InGa4As3Sb2 (Imm2)

The starting structure is that of GaAs (F-43m), with 2/5 of the As replaced by Sb and 1/5 of the Ga replaced by In in one ordered arrangement.

Method
Structure relaxed by PBE in the program VASP. Relaxed separately: the machine-learned potential PET-OMat-S.

Computing times, on virtual CPUs of a shared server
Method | k-points | One run
PBE (VASP) | 6×6×6 | 4.3 min on 2 CPUs
PET-OMat-S | n/a | under 1 s on 1 CPU
One run is the wall time to compute the 10-atom cell from scratch, at fixed geometry with those k-points, plus any analysis of its bands, orbitals and charges, which differs between methods.

Structure
data_InGa4As3Sb2
_symmetry_space_group_name_H-M 'Imm2'
_symmetry_Int_Tables_number 44
_cell_length_a 4.254
_cell_length_b 4.269
_cell_length_c 30.135
_cell_angle_alpha 90
_cell_angle_beta 90
_cell_angle_gamma 90
loop_
_atom_site_label
_atom_site_fract_x
_atom_site_fract_y
_atom_site_fract_z
Ga1 0 0 0.0097
Ga2 0 0 0.6014
Ga3 0 0 0.193
Ga4 0 0 0.7984
As1 0 0.5 0.1472
As2 0 0.5 0.3442
As3 0.5 0 0.0558
In1 0 0 0.3971
Sb1 0.5 0 0.2458
Sb2 0.5 0 0.4575

In has 2 As at 2.66 and 2 Sb at 2.80 Å.

Properties
Property | Method and value
Formation energy (eV/atom) | PBE gives −0.217, PET-OMat-S gives −0.207
Volume per atom (Å³) | PBE gives 27.37, PET-OMat-S gives 27.41
Bulk modulus (GPa) | PBE gives 51, PET-OMat-S gives 49
Highest TO phonon at Γ (cm⁻¹) | PBE gives 242, PET-OMat-S gives 240

It has no band gap in PBE.

Stability
At 0 K, PBE finds no imaginary vibration at the zone centre.